Relaxed structures: NbSe2

In NbSe2, one Nb atom in 16 (site 2 of 2) was replaced by Ru, Pd or Pt. All runs used one cell of 48 atoms, in which the atoms and the lattice relaxed.

Ru substituting for Nb (site 2 of 2) in NbSe2 (P63/mmc), 1 in 16, relaxed in r2SCAN+D3(BJ):
{"group": "P-6m2", "cell": {"a": 6.906, "c": 25.123}, "sites": [["Nb", "1b", 0, 0, 0.5], ["Nb", "2g", 0, 0, 0.2505], ["Nb", "3j", 0.0004, 0.5002, 0], ["Nb", "3k", 0.5006, 0.0011, 0.5], ["Nb", "6n", 0.0005, 0.5002, 0.2502], ["Ru", "1a", 0, 0, 0], ["Se", "2h", "1/3", "2/3", 0.0663], ["Se", "2h", "1/3", "2/3", 0.3164], ["Se", "2i", "2/3", "1/3", 0.1838], ["Se", "2i", "2/3", "1/3", 0.4337], ["Se", "6n", 0.1666, 0.3332, 0.1843], ["Se", "6n", 0.1668, 0.3335, 0.434], ["Se", "6n", 0.3264, 0.1632, 0.0644], ["Se", "6n", 0.3335, 0.1668, 0.3164]]}

Ru substituting for Nb (site 2 of 2) in NbSe2 (P63/mmc), 1 in 16, relaxed in rVV10:
{"group": "P-6m2", "cell": {"a": 7.001, "c": 25.373}, "sites": [["Nb", "1b", 0, 0, 0.5], ["Nb", "2g", 0, 0, 0.2504], ["Nb", "3j", 0.0005, 0.5002, 0], ["Nb", "3k", 0.5001, 0.0001, 0.5], ["Nb", "6n", 0.0006, 0.5003, 0.2501], ["Ru", "1a", 0, 0, 0], ["Se", "2h", "1/3", "2/3", 0.0668], ["Se", "2h", "1/3", "2/3", 0.3169], ["Se", "2i", "2/3", "1/3", 0.1829], ["Se", "2i", "2/3", "1/3", 0.4333], ["Se", "6n", 0.1666, 0.3331, 0.1834], ["Se", "6n", 0.1667, 0.3333, 0.4333], ["Se", "6n", 0.3275, 0.1638, 0.0651], ["Se", "6n", 0.3336, 0.1668, 0.3169]]}

Ru substituting for Nb (site 2 of 2) in NbSe2 (P63/mmc), 1 in 16, relaxed in HSE06+D3(BJ):
{"group": "P-6m2", "cell": {"a": 6.754, "c": 24.024}, "sites": [["Nb", "1b", 0, 0, 0.5], ["Nb", "2g", 0, 0, 0.2508], ["Nb", "3j", 0.5006, 0.0012, 0], ["Nb", "3k", 0.5079, 0.0159, 0.5], ["Nb", "6n", 0.0009, 0.5005, 0.2505], ["Ru", "1a", 0, 0, 0], ["Se", "2h", "1/3", "2/3", 0.0691], ["Se", "2h", "1/3", "2/3", 0.3203], ["Se", "2i", "2/3", "1/3", 0.1805], ["Se", "2i", "2/3", "1/3", 0.428], ["Se", "6n", 0.1667, 0.3334, 0.1812], ["Se", "6n", 0.1677, 0.3354, 0.4321], ["Se", "6n", 0.3262, 0.1631, 0.0675], ["Se", "6n", 0.3331, 0.1666, 0.3201]]}

Pd substituting for Nb (site 2 of 2) in NbSe2 (P63/mmc), 1 in 16, relaxed in r2SCAN+D3(BJ):
{"group": "P-6m2", "cell": {"a": 6.927, "c": 25.2}, "sites": [["Nb", "1b", 0, 0, 0.5], ["Nb", "2g", 0, 0, 0.2518], ["Nb", "3j", 0.5057, 0.0114, 0], ["Nb", "3k", 0.0132, 0.5066, 0.5], ["Nb", "6n", 0.5006, 0.0011, 0.2516], ["Pd", "1a", 0, 0, 0], ["Se", "2h", "1/3", "2/3", 0.0648], ["Se", "2h", "1/3", "2/3", 0.317], ["Se", "2i", "2/3", "1/3", 0.1856], ["Se", "2i", "2/3", "1/3", 0.4364], ["Se", "6n", 0.1656, 0.3311, 0.4336], ["Se", "6n", 0.1667, 0.3334, 0.1861], ["Se", "6n", 0.3336, 0.1668, 0.3173], ["Se", "6n", 0.3408, 0.1704, 0.0666]]}

Pd substituting for Nb (site 2 of 2) in NbSe2 (P63/mmc), 1 in 16, relaxed in rVV10:
{"group": "P-6m2", "cell": {"a": 7.018, "c": 25.458}, "sites": [["Nb", "1b", 0, 0, 0.5], ["Nb", "2g", 0, 0, 0.2516], ["Nb", "3j", 0.5052, 0.0104, 0], ["Nb", "3k", 0.0003, 0.5002, 0.5], ["Nb", "6n", 0.5006, 0.0013, 0.2515], ["Pd", "1a", 0, 0, 0], ["Se", "2h", "1/3", "2/3", 0.0654], ["Se", "2h", "1/3", "2/3", 0.3176], ["Se", "2i", "2/3", "1/3", 0.1847], ["Se", "2i", "2/3", "1/3", 0.4337], ["Se", "6n", 0.1666, 0.3333, 0.4336], ["Se", "6n", 0.1668, 0.3335, 0.1852], ["Se", "6n", 0.3332, 0.1666, 0.318], ["Se", "6n", 0.342, 0.171, 0.0673]]}

Pd substituting for Nb (site 2 of 2) in NbSe2 (P63/mmc), 1 in 16, relaxed in HSE06+D3(BJ):
{"group": "P-6m2", "cell": {"a": 6.768, "c": 24.14}, "sites": [["Nb", "1b", 0, 0, 0.5], ["Nb", "2g", 0, 0, 0.2525], ["Nb", "3j", 0.5057, 0.0115, 0], ["Nb", "3k", 0.0143, 0.5071, 0.5], ["Nb", "6n", 0.5011, 0.0023, 0.252], ["Pd", "1a", 0, 0, 0], ["Se", "2h", "1/3", "2/3", 0.0676], ["Se", "2h", "1/3", "2/3", 0.3205], ["Se", "2i", "2/3", "1/3", 0.1821], ["Se", "2i", "2/3", "1/3", 0.4338], ["Se", "6n", 0.1655, 0.3311, 0.4306], ["Se", "6n", 0.1667, 0.3333, 0.1833], ["Se", "6n", 0.3338, 0.1669, 0.3213], ["Se", "6n", 0.3398, 0.1699, 0.0698]]}

Pt substituting for Nb (site 2 of 2) in NbSe2 (P63/mmc), 1 in 16, relaxed in r2SCAN+D3(BJ):
{"group": "P-6m2", "cell": {"a": 6.92, "c": 25.215}, "sites": [["Nb", "1b", 0, 0, 0.5], ["Nb", "2g", 0, 0, 0.2521], ["Nb", "3j", 0.5047, 0.0095, 0], ["Nb", "3k", 0.0129, 0.5064, 0.5], ["Nb", "6n", 0.5008, 0.0016, 0.2517], ["Pt", "1a", 0, 0, 0], ["Se", "2h", "1/3", "2/3", 0.0652], ["Se", "2h", "1/3", "2/3", 0.3171], ["Se", "2i", "2/3", "1/3", 0.1855], ["Se", "2i", "2/3", "1/3", 0.4364], ["Se", "6n", 0.1656, 0.3312, 0.4336], ["Se", "6n", 0.1666, 0.3333, 0.1863], ["Se", "6n", 0.3337, 0.1668, 0.3176], ["Se", "6n", 0.3386, 0.1693, 0.0666]]}

Pt substituting for Nb (site 2 of 2) in NbSe2 (P63/mmc), 1 in 16, relaxed in rVV10:
{"group": "P-6m2", "cell": {"a": 7.012, "c": 25.475}, "sites": [["Nb", "1b", 0, 0, 0.5], ["Nb", "2g", 0, 0, 0.2518], ["Nb", "3j", 0.5043, 0.0086, 0], ["Nb", "3k", 0.0008, 0.5004, 0.5], ["Nb", "6n", 0.5009, 0.0019, 0.2515], ["Pt", "1a", 0, 0, 0], ["Se", "2h", "1/3", "2/3", 0.0657], ["Se", "2h", "1/3", "2/3", 0.3175], ["Se", "2i", "2/3", "1/3", 0.1845], ["Se", "2i", "2/3", "1/3", 0.4338], ["Se", "6n", 0.1666, 0.3332, 0.4336], ["Se", "6n", 0.1667, 0.3334, 0.1853], ["Se", "6n", 0.3333, 0.1667, 0.3181], ["Se", "6n", 0.3405, 0.1702, 0.0673]]}

Pt substituting for Nb (site 2 of 2) in NbSe2 (P63/mmc), 1 in 16, relaxed in HSE06+D3(BJ):
{"group": "P-6m2", "cell": {"a": 6.761, "c": 24.14}, "sites": [["Nb", "1b", 0, 0, 0.5], ["Nb", "2g", 0, 0, 0.2526], ["Nb", "3j", 0.5048, 0.0095, 0], ["Nb", "3k", 0.0144, 0.5072, 0.5], ["Nb", "6n", 0.5017, 0.0033, 0.252], ["Pt", "1a", 0, 0, 0], ["Se", "2h", "1/3", "2/3", 0.068], ["Se", "2h", "1/3", "2/3", 0.3203], ["Se", "2i", "2/3", "1/3", 0.1814], ["Se", "2i", "2/3", "1/3", 0.4338], ["Se", "6n", 0.1655, 0.3311, 0.4306], ["Se", "6n", 0.1666, 0.3332, 0.1834], ["Se", "6n", 0.3339, 0.1669, 0.3214], ["Se", "6n", 0.3379, 0.1689, 0.0698]]}
